Relaxed structures: LuAu

Films of LuAu with (110) faces were cut to different thicknesses. Each has the bulk's composition, and bare surfaces. The in-plane lattice was held at the bulk's, and all atoms relaxed.

The (110) surface of LuAu (Pm-3m), 7.4 Å film, relaxed in r2SCAN (VASP):
6
Lattice="3.5076 0 0 0 4.9604 0 0 0 17.9205" pbc="T T F"
Lu 1.754 0 6.497
Au 0 2.48 6.649
Au 0 0 8.96
Lu 1.754 2.48 8.96
Au 0 2.48 11.272
Lu 1.754 0 11.423

The (110) surface of LuAu (Pm-3m), 7.4 Å film, relaxed in PBEsol (VASP):
6
Lattice="3.479 0 0 0 4.9201 0 0 0 17.9205" pbc="T T F"
Lu 1.74 0 6.508
Au 0 2.46 6.672
Au 0 0 8.96
Lu 1.74 2.46 8.96
Au 0 2.46 11.249
Lu 1.74 0 11.413

The (110) surface of LuAu (Pm-3m), 9.8 Å film, relaxed in r2SCAN (VASP):
8
Lattice="3.5076 0 0 0 4.9604 0 0 0 20.3807" pbc="T T F"
Lu 1.754 0 6.468
Au 0 2.48 6.66
Au 0 0 8.871
Lu 1.754 2.48 8.974
Lu 1.754 0 11.407
Au 0 2.48 11.51
Au 0 0 13.72
Lu 1.754 2.48 13.913

The (110) surface of LuAu (Pm-3m), 9.8 Å film, relaxed in PBEsol (VASP):
8
Lattice="3.479 0 0 0 4.9201 0 0 0 20.3807" pbc="T T F"
Lu 1.74 0 6.487
Au 0 2.46 6.697
Au 0 0 8.87
Lu 1.74 2.46 8.99
Lu 1.74 0 11.391
Au 0 2.46 11.511
Au 0 0 13.684
Lu 1.74 2.46 13.894

The (110) surface of LuAu (Pm-3m), 12.3 Å film, relaxed in r2SCAN (VASP):
10
Lattice="3.5076 0 0 0 4.9604 0 0 0 22.841" pbc="T T F"
Lu 1.754 0 6.471
Au 0 2.48 6.64
Au 0 0 8.909
Lu 1.754 2.48 8.956
Lu 1.754 0 11.42
Au 0 2.48 11.42
Au 0 0 13.932
Lu 1.754 2.48 13.885
Au 0 2.48 16.201
Lu 1.754 0 16.37

The (110) surface of LuAu (Pm-3m), 12.3 Å film, relaxed in PBEsol (VASP):
10
Lattice="3.479 0 0 0 4.9201 0 0 0 22.841" pbc="T T F"
Lu 1.74 0 6.504
Au 0 2.46 6.682
Au 0 0 8.929
Lu 1.74 2.46 8.981
Lu 1.74 0 11.42
Au 0 2.46 11.42
Au 0 0 13.912
Lu 1.74 2.46 13.86
Au 0 2.46 16.159
Lu 1.74 0 16.337

The (110) surface of LuAu (Pm-3m), 14.8 Å film, relaxed in r2SCAN (VASP):
12
Lattice="3.5076 0 0 0 4.9604 0 0 0 25.3012" pbc="T T F"
Lu 1.754 0 6.438
Au 0 2.48 6.63
Au 0 0 8.846
Lu 1.754 2.48 8.952
Lu 1.754 0 11.382
Au 0 2.48 11.487
Au 0 0 13.814
Lu 1.754 2.48 13.919
Lu 1.754 0 16.35
Au 0 2.48 16.455
Au 0 0 18.672
Lu 1.754 2.48 18.864

The (110) surface of LuAu (Pm-3m), 14.8 Å film, relaxed in PBEsol (VASP):
12
Lattice="3.479 0 0 0 4.9201 0 0 0 25.3012" pbc="T T F"
Lu 1.74 0 6.476
Au 0 2.46 6.684
Au 0 0 8.866
Lu 1.74 2.46 8.985
Lu 1.74 0 11.39
Au 0 2.46 11.504
Au 0 0 13.797
Lu 1.74 2.46 13.912
Lu 1.74 0 16.316
Au 0 2.46 16.435
Au 0 0 18.617
Lu 1.74 2.46 18.825
